Crystal record: Sc6SnB2Sb (P4/mmm)

Sc6SnB2Sb was built from Sc6InB2Sb (P4/mmm; itself made from Sc3BPb by substitution) by replacing In by Sn.

PBEsol: plane-wave DFT (GPAW), gave the structure
PET-OMAD-S: machine-learned potential, relaxed for itself

Computing times, on virtual CPUs of a shared server
Method | k-points | One run
PBEsol (GPAW) | 6×6×3 | 3 min on 6 CPUs
r2SCAN (GPAW) | 6×6×3 | 7.8 min on 4 CPUs
PET-OMAD-S | n/a | under 1 s on 1 CPU
One run is the wall time to compute the 10-atom cell from scratch, at fixed geometry with those k-points, plus any analysis of its bands, orbitals and charges, which differs between methods.

The density of states is a broadened average over interpolated bands, and can be 20% or more from the value at the Fermi level itself.

The crystal is tetragonal (P4/mmm). Its primitive cell in extended XYZ format, in Å:
10
Lattice="4.5903 0 0 0 4.5903 0 0 0 9.176" pbc="T T T"
B 2.295 2.295 2.284
B 2.295 2.295 6.892
Sc 0 2.295 2.31
Sc 2.295 2.295 0
Sc 2.295 0 2.31
Sc 0 2.295 6.866
Sc 2.295 2.295 4.588
Sc 2.295 0 6.866
Sn 0 0 4.588
Sb 0 0 0

Property | Method and value
Formation energy (eV/atom) | PBEsol gives −0.677, PET-OMAD-S gives −0.672
Volume per atom (Å³) | PBEsol gives 19.34, PET-OMAD-S gives 19.37
Bulk modulus (GPa) | PET-OMAD-S gives 86
Density of states at E_F (states/eV per atom) | PBEsol gives 0.37

It has no band gap in PBEsol, and the states at the Fermi level are mainly Sc d.

At 0 K, PET-OMAD-S finds no imaginary vibration in a supercell of 40 atoms.